Relaxed structures: Fe7Ru

In Fe7Ru at 4 GPa, every Ru atom was replaced by Co, Mo or Ir. Each began in the structure of Fe7Ru, and the atoms and the lattice relaxed at 4 GPa within its symmetry.

Fe7Ru (P-6m2), at 4 GPa, relaxed in r2SCAN (our DFT code):
{"group": "P-6m2", "cell": {"a": 4.936, "c": 3.886}, "sites": [["Fe", "1d", "1/3", "2/3", 0.5], ["Fe", "3j", 0.0024, 0.5012, 0], ["Fe", "3k", 0.3461, 0.173, 0.5], ["Ru", "1a", 0, 0, 0]]}

Fe7Ru (P-6m2), at 4 GPa, relaxed in PBEsol (VASP):
{"group": "P-6m2", "cell": {"a": 4.922, "c": 3.878}, "sites": [["Fe", "1d", "1/3", "2/3", 0.5], ["Fe", "3j", 0.0023, 0.5012, 0], ["Fe", "3k", 0.3455, 0.1728, 0.5], ["Ru", "1a", 0, 0, 0]]}

Fe7Ru (P-6m2), at 4 GPa, relaxed in LDA+SOC (our DFT code):
{"group": "P-6m2", "cell": {"a": 4.884, "c": 3.846}, "sites": [["Fe", "1d", "1/3", "2/3", 0.5], ["Fe", "3j", 0.0023, 0.5012, 0], ["Fe", "3k", 0.346, 0.173, 0.5], ["Ru", "1a", 0, 0, 0]]}

Fe7Ru (P-6m2), at 4 GPa, relaxed in r2SCAN+rVV10 (our DFT code):
{"group": "P-6m2", "cell": {"a": 4.923, "c": 3.876}, "sites": [["Fe", "1d", "1/3", "2/3", 0.5], ["Fe", "3j", 0.0024, 0.5012, 0], ["Fe", "3k", 0.3459, 0.1729, 0.5], ["Ru", "1a", 0, 0, 0]]}

Fe7Co (P-6m2), at 4 GPa, relaxed in r2SCAN (our DFT code):
{"group": "P-6m2", "cell": {"a": 4.847, "c": 3.833}, "sites": [["Co", "1a", 0, 0, 0], ["Fe", "1d", "1/3", "2/3", 0.5], ["Fe", "3j", 0.5007, 0.0014, 0], ["Fe", "3k", 0.3326, 0.1663, 0.5]]}

Fe7Co (P-6m2), at 4 GPa, relaxed in PBEsol (VASP):
{"group": "P-6m2", "cell": {"a": 4.834, "c": 3.825}, "sites": [["Co", "1a", 0, 0, 0], ["Fe", "1d", "1/3", "2/3", 0.5], ["Fe", "3j", 0.5006, 0.0012, 0], ["Fe", "3k", 0.3327, 0.1663, 0.5]]}

Fe7Co (P-6m2), at 4 GPa, relaxed in LDA+SOC (our DFT code):
{"group": "P-6m2", "cell": {"a": 4.795, "c": 3.794}, "sites": [["Co", "1a", 0, 0, 0], ["Fe", "1d", "1/3", "2/3", 0.5], ["Fe", "3j", 0.5005, 0.0011, 0], ["Fe", "3k", 0.3328, 0.1664, 0.5]]}

Fe7Co (P-6m2), at 4 GPa, relaxed in r2SCAN+rVV10 (our DFT code):
{"group": "P-6m2", "cell": {"a": 4.834, "c": 3.823}, "sites": [["Co", "1a", 0, 0, 0], ["Fe", "1d", "1/3", "2/3", 0.5], ["Fe", "3j", 0.5007, 0.0013, 0], ["Fe", "3k", 0.3326, 0.1663, 0.5]]}

Fe7Mo (P-6m2), at 4 GPa, relaxed in r2SCAN (our DFT code):
{"group": "P-6m2", "cell": {"a": 4.961, "c": 3.934}, "sites": [["Fe", "1d", "1/3", "2/3", 0.5], ["Fe", "3j", 0.0062, 0.5031, 0], ["Fe", "3k", 0.3516, 0.1758, 0.5], ["Mo", "1a", 0, 0, 0]]}

Fe7Mo (P-6m2), at 4 GPa, relaxed in PBEsol (VASP):
{"group": "P-6m2", "cell": {"a": 4.948, "c": 3.92}, "sites": [["Fe", "1d", "1/3", "2/3", 0.5], ["Fe", "3j", 0.006, 0.503, 0], ["Fe", "3k", 0.3507, 0.1754, 0.5], ["Mo", "1a", 0, 0, 0]]}

Fe7Mo (P-6m2), at 4 GPa, relaxed in LDA+SOC (our DFT code):
{"group": "P-6m2", "cell": {"a": 4.91, "c": 3.886}, "sites": [["Fe", "1d", "1/3", "2/3", 0.5], ["Fe", "3j", 0.0061, 0.503, 0], ["Fe", "3k", 0.3509, 0.1754, 0.5], ["Mo", "1a", 0, 0, 0]]}

Fe7Mo (P-6m2), at 4 GPa, relaxed in r2SCAN+rVV10 (our DFT code):
{"group": "P-6m2", "cell": {"a": 4.948, "c": 3.925}, "sites": [["Fe", "1d", "1/3", "2/3", 0.5], ["Fe", "3j", 0.0061, 0.5031, 0], ["Fe", "3k", 0.3515, 0.1757, 0.5], ["Mo", "1a", 0, 0, 0]]}

Fe7Ir (P-6m2), at 4 GPa, relaxed in r2SCAN (our DFT code):
{"group": "P-6m2", "cell": {"a": 4.957, "c": 3.895}, "sites": [["Fe", "1d", "1/3", "2/3", 0.5], ["Fe", "3j", 0.0012, 0.5006, 0], ["Fe", "3k", 0.3486, 0.1743, 0.5], ["Ir", "1a", 0, 0, 0]]}

Fe7Ir (P-6m2), at 4 GPa, relaxed in PBEsol (VASP):
{"group": "P-6m2", "cell": {"a": 4.943, "c": 3.889}, "sites": [["Fe", "1d", "1/3", "2/3", 0.5], ["Fe", "3j", 0.0014, 0.5007, 0], ["Fe", "3k", 0.3481, 0.174, 0.5], ["Ir", "1a", 0, 0, 0]]}

Fe7Ir (P-6m2), at 4 GPa, relaxed in LDA+SOC (our DFT code):
{"group": "P-6m2", "cell": {"a": 4.905, "c": 3.858}, "sites": [["Fe", "1d", "1/3", "2/3", 0.5], ["Fe", "3j", 0.0016, 0.5008, 0], ["Fe", "3k", 0.3483, 0.1742, 0.5], ["Ir", "1a", 0, 0, 0]]}

Fe7Ir (P-6m2), at 4 GPa, relaxed in r2SCAN+rVV10 (our DFT code):
{"group": "P-6m2", "cell": {"a": 4.944, "c": 3.885}, "sites": [["Fe", "1d", "1/3", "2/3", 0.5], ["Fe", "3j", 0.0012, 0.5006, 0], ["Fe", "3k", 0.3484, 0.1742, 0.5], ["Ir", "1a", 0, 0, 0]]}
